Relaxed structures: GeSi4

A uniaxial stress strained GeSi4 along [0001]. Positive strain is tensile. Indices refer to the conventional cell of the ordered crystal (R3m). On the cubic axes of the simpler crystal in which Si and Ge aren't told apart, [0001] is of the type <111>. The atoms and the rest of the lattice relaxed, so that the only stress is the imposed one.

GeSi4 (R3m), relaxed in PBE (VASP):
{"group": "R3m", "cell": {"a": 3.903, "c": 47.758}, "sites": [["Ge", "3a", 0, 0, 0.1502], ["Ge", "3a", 0, 0, 0.3498], ["Si", "3a", 0, 0, 0.0995], ["Si", "3a", 0, 0, 0.2991], ["Si", "3a", 0, 0, 0.5009], ["Si", "3a", 0, 0, 0.5504], ["Si", "3a", 0, 0, 0.7005], ["Si", "3a", 0, 0, 0.75], ["Si", "3a", 0, 0, 0.9], ["Si", "3a", 0, 0, 0.9496]]}

GeSi4 (R3m), -2% uniaxial strain along [0001], relaxed in PBE (VASP):
{"group": "R3m", "cell": {"a": 3.916, "c": 46.803}, "sites": [["Ge", "3a", 0, 0, 0.65], ["Ge", "3a", 0, 0, 0.8496], ["Si", "3a", 0, 0, 0.0502], ["Si", "3a", 0, 0, 0.1003], ["Si", "3a", 0, 0, 0.2498], ["Si", "3a", 0, 0, 0.2997], ["Si", "3a", 0, 0, 0.4494], ["Si", "3a", 0, 0, 0.4993], ["Si", "3a", 0, 0, 0.7012], ["Si", "3a", 0, 0, 0.9007]]}

GeSi4 (R3m), -1% uniaxial strain along [0001], relaxed in PBE (VASP):
{"group": "R3m", "cell": {"a": 3.909, "c": 47.281}, "sites": [["Ge", "3a", 0, 0, 0.1503], ["Ge", "3a", 0, 0, 0.3499], ["Si", "3a", 0, 0, 0.0994], ["Si", "3a", 0, 0, 0.299], ["Si", "3a", 0, 0, 0.5008], ["Si", "3a", 0, 0, 0.5505], ["Si", "3a", 0, 0, 0.7004], ["Si", "3a", 0, 0, 0.7501], ["Si", "3a", 0, 0, 0.8999], ["Si", "3a", 0, 0, 0.9497]]}

GeSi4 (R3m), +1% uniaxial strain along [0001], relaxed in PBE (VASP):
{"group": "R3m", "cell": {"a": 3.897, "c": 48.236}, "sites": [["Ge", "3a", 0, 0, 0.6503], ["Ge", "3a", 0, 0, 0.8498], ["Si", "3a", 0, 0, 0.0505], ["Si", "3a", 0, 0, 0.1], ["Si", "3a", 0, 0, 0.2501], ["Si", "3a", 0, 0, 0.2994], ["Si", "3a", 0, 0, 0.4497], ["Si", "3a", 0, 0, 0.499], ["Si", "3a", 0, 0, 0.7009], ["Si", "3a", 0, 0, 0.9004]]}

GeSi4 (R3m), +2% uniaxial strain along [0001], relaxed in PBE (VASP):
{"group": "R3m", "cell": {"a": 3.891, "c": 48.714}, "sites": [["Ge", "3a", 0, 0, 0.1501], ["Ge", "3a", 0, 0, 0.3496], ["Si", "3a", 0, 0, 0.0996], ["Si", "3a", 0, 0, 0.2992], ["Si", "3a", 0, 0, 0.5011], ["Si", "3a", 0, 0, 0.5502], ["Si", "3a", 0, 0, 0.7007], ["Si", "3a", 0, 0, 0.7498], ["Si", "3a", 0, 0, 0.9001], ["Si", "3a", 0, 0, 0.9494]]}

GeSi4 (R3m), +2% uniaxial strain along [0001], other dimensions held, relaxed in PBE (VASP):
{"group": "R3m", "cell": {"a": 3.903, "c": 48.714}, "sites": [["Ge", "3a", 0, 0, 0.1501], ["Ge", "3a", 0, 0, 0.3497], ["Si", "3a", 0, 0, 0.0996], ["Si", "3a", 0, 0, 0.2992], ["Si", "3a", 0, 0, 0.5011], ["Si", "3a", 0, 0, 0.5503], ["Si", "3a", 0, 0, 0.7007], ["Si", "3a", 0, 0, 0.7499], ["Si", "3a", 0, 0, 0.9001], ["Si", "3a", 0, 0, 0.9494]]}
